Crystal record: Al3As2Se (P-3m1)

Al3As2Se was modelled from Sc3As2S (P-3m1) by replacing S by Se, then replacing Sc by Al.

The geometry is from r2SCAN (VASP, 500 eV cutoff) under symmetry constraints. Single-point runs followed with RPA@r2SCAN (VASP). Values from the machine-learned potential SevenNet-l3i5 and MS-B86bl (VASP) follow a separate relaxation.

Computing times, on virtual CPUs of a shared Intel Xeon server
Method | k-points | One run
r2SCAN (VASP) | 11×11×4 | not given
r2SCAN (GPAW) | 11×11×4 | 3 min on 2 CPUs
MS-B86bl (VASP) | 11×11×4 | not given
HSE06 (VASP) | 10×10×4 | not given
RPA@r2SCAN (VASP) | n/a | not given
SevenNet-l3i5 | n/a | under 1 s on 1 CPU
One run is the wall time to compute the 6-atom cell from scratch, at fixed geometry with those k-points, plus any analysis of its bands, orbitals and charges, which differs between methods. HSE06 (VASP) takes its exact exchange from every second k-point along each axis. The RPA's time for a cell covers about twenty starts of its program, on the primitive cell and several k-meshes, which count as one run.

The RPA's numerical error is about 5 meV per atom in a crystal with a clear gap and 15 in one without, or at times three times that, so it doesn't resolve smaller differences. MS-B86bl is a meta-GGA “made simple”, meant for molecules on metals. The density of states is a broadened average over interpolated bands, and can be 20% or more from the value at the Fermi level itself.

The crystal is trigonal (P-3m1). Its primitive cell in extended XYZ format, in Å:
6
Lattice="1.8777 3.2522 0 1.8777 -3.2522 0 0 0 -9.1856" pbc="T T T"
Se 0 0 -4.593
Al 0 0 0
Al 1.878 -1.084 -2.915
Al 1.878 1.084 -6.271
As 1.878 -1.084 -7.644
As 1.878 1.084 -1.541

Property | Method and value
Formation energy (eV/atom) | r2SCAN gives −0.418, RPA@r2SCAN gives −0.484, SevenNet-l3i5 gives −0.344, MS-B86bl gives −0.354
Volume per atom (Å³) | r2SCAN gives 18.70, SevenNet-l3i5 gives 18.81, MS-B86bl gives 18.83
Bulk modulus (GPa) | SevenNet-l3i5 gives 80
Density of states at E_F (states/eV per atom) | r2SCAN gives 0.16, MS-B86bl gives 0.16

It has no band gap in r2SCAN. It has none in HSE06 either.

At 0 K, SevenNet-l3i5 finds no imaginary vibration in a supercell of 24 atoms.